Relaxed structures: Hf2MoPd

Films of Hf2MoPd with (110) faces were cut to different thicknesses. Each has the bulk's composition, and bare surfaces. The in-plane lattice was held at the bulk's, and all atoms relaxed.

Hf2MoPd (Fm-3m), relaxed in PBEsol:
{"group": "Fm-3m", "cell": {"a": 6.533}, "sites": [["Hf", "8c", 0.25, 0.25, 0.25], ["Mo", "4a", 0, 0, 0], ["Pd", "4b", 0, 0, 0.5]]}

Hf2MoPd (Fm-3m), relaxed in r2SCAN+D3(BJ)+SOC:
{"group": "Fm-3m", "cell": {"a": 6.548}, "sites": [["Hf", "8c", 0.25, 0.25, 0.25], ["Mo", "4a", 0, 0, 0], ["Pd", "4b", 0, 0, 0.5]]}

The (110) surface of Hf2MoPd (Fm-3m), 4.6 Å film, relaxed in r2SCAN:
8
Lattice="4.6559 0 0 0 6.5844 0 0 0 15.3099" pbc="T T F"
Pd 2.328 0 6.566
Hf 0 1.635 6.577
Mo 2.328 3.292 6.622
Hf 0 4.949 6.577
Mo 0 0 8.687
Hf 2.328 1.657 8.733
Pd 0 3.292 8.744
Hf 2.328 4.927 8.733

The (110) surface of Hf2MoPd (Fm-3m), 4.6 Å film, relaxed in PBEsol:
8
Lattice="4.6198 0 0 0 6.5333 0 0 0 15.3099" pbc="T T F"
Pd 2.31 0 6.565
Hf 0 1.627 6.576
Mo 2.31 3.267 6.647
Hf 0 4.906 6.576
Mo 0 0 8.663
Hf 2.31 1.639 8.734
Pd 0 3.267 8.745
Hf 2.31 4.894 8.734

The (110) surface of Hf2MoPd (Fm-3m), 4.6 Å film, relaxed in r2SCAN+D3(BJ)+SOC:
8
Lattice="4.6305 0 0 0 6.5485 0 0 0 15.3099" pbc="T T F"
Pd 2.315 0 6.565
Hf 0 1.626 6.57
Mo 2.315 3.274 6.612
Hf 0 4.923 6.57
Mo 0 0 8.698
Hf 2.315 1.649 8.74
Pd 0 3.274 8.745
Hf 2.315 4.9 8.74

The (110) surface of Hf2MoPd (Fm-3m), 6.9 Å film, relaxed in r2SCAN:
12
Lattice="4.6559 0 0 0 6.5844 0 0 0 17.6199" pbc="T T F"
Hf 0 1.671 6.539
Mo 2.328 3.292 6.537
Hf 0 4.913 6.539
Pd 2.328 0 6.592
Mo 0 0 8.81
Hf 2.328 1.663 8.81
Pd 0 3.292 8.81
Hf 2.328 4.922 8.81
Pd 2.328 0 11.028
Hf 0 1.671 11.081
Mo 2.328 3.292 11.083
Hf 0 4.913 11.081

The (110) surface of Hf2MoPd (Fm-3m), 6.9 Å film, relaxed in PBEsol:
12
Lattice="4.6198 0 0 0 6.5333 0 0 0 17.6199" pbc="T T F"
Pd 2.31 0 6.602
Hf 0 1.656 6.55
Mo 2.31 3.267 6.562
Hf 0 4.877 6.55
Mo 0 0 8.81
Hf 2.31 1.655 8.81
Pd 0 3.267 8.81
Hf 2.31 4.879 8.81
Pd 2.31 0 11.018
Hf 0 1.656 11.069
Mo 2.31 3.267 11.057
Hf 0 4.877 11.069

The (110) surface of Hf2MoPd (Fm-3m), 6.9 Å film, relaxed in r2SCAN+D3(BJ)+SOC:
12
Lattice="4.6305 0 0 0 6.5485 0 0 0 17.6199" pbc="T T F"
Hf 0 1.66 6.532
Mo 2.315 3.274 6.537
Hf 0 4.888 6.532
Pd 2.315 0 6.589
Mo 0 0 8.81
Hf 2.315 1.653 8.81
Pd 0 3.274 8.81
Hf 2.315 4.895 8.81
Pd 2.315 0 11.031
Hf 0 1.66 11.088
Mo 2.315 3.274 11.082
Hf 0 4.888 11.088

The (110) surface of Hf2MoPd (Fm-3m), 11.5 Å film, relaxed in r2SCAN:
20
Lattice="4.6559 0 0 0 6.5844 0 0 0 22.2398" pbc="T T F"
Hf 0 1.665 6.52
Hf 0 4.92 6.52
Pd 2.328 0 6.562
Mo 2.328 3.292 6.551
Mo 0 0 8.759
Hf 2.328 1.659 8.783
Pd 0 3.292 8.802
Hf 2.328 4.926 8.783
Pd 2.328 0 11.12
Hf 0 1.64 11.12
Mo 2.328 3.292 11.12
Hf 0 4.944 11.12
Pd 0 3.292 13.438
Mo 0 0 13.481
Hf 2.328 1.659 13.457
Hf 2.328 4.926 13.457
Pd 2.328 0 15.677
Hf 0 1.665 15.72
Mo 2.328 3.292 15.689
Hf 0 4.92 15.72

The (110) surface of Hf2MoPd (Fm-3m), 11.5 Å film, relaxed in PBEsol:
20
Lattice="4.6198 0 0 0 6.5333 0 0 0 22.2398" pbc="T T F"
Hf 0 1.649 6.547
Hf 0 4.884 6.547
Pd 2.31 0 6.591
Mo 2.31 3.267 6.595
Mo 0 0 8.774
Hf 2.31 1.647 8.801
Pd 0 3.267 8.82
Hf 2.31 4.886 8.801
Pd 2.31 0 11.12
Hf 0 1.628 11.12
Mo 2.31 3.267 11.12
Hf 0 4.905 11.12
Hf 2.31 1.647 13.438
Pd 0 3.267 13.42
Hf 2.31 4.886 13.438
Mo 0 0 13.465
Pd 2.31 0 15.649
Mo 2.31 3.267 15.645
Hf 0 1.649 15.693
Hf 0 4.884 15.693

The (110) surface of Hf2MoPd (Fm-3m), 11.5 Å film, relaxed in r2SCAN+D3(BJ)+SOC:
20
Lattice="4.6305 0 0 0 6.5485 0 0 0 22.2398" pbc="T T F"
Hf 0 1.654 6.521
Hf 0 4.895 6.521
Pd 2.315 0 6.572
Mo 2.315 3.274 6.557
Mo 0 0 8.77
Hf 2.315 1.648 8.791
Pd 0 3.274 8.809
Hf 2.315 4.901 8.791
Pd 2.315 0 11.12
Hf 0 1.631 11.12
Mo 2.315 3.274 11.12
Hf 0 4.917 11.12
Hf 2.315 1.648 13.449
Pd 0 3.274 13.43
Hf 2.315 4.901 13.449
Mo 0 0 13.47
Pd 2.315 0 15.668
Hf 0 1.654 15.718
Mo 2.315 3.274 15.683
Hf 0 4.895 15.718
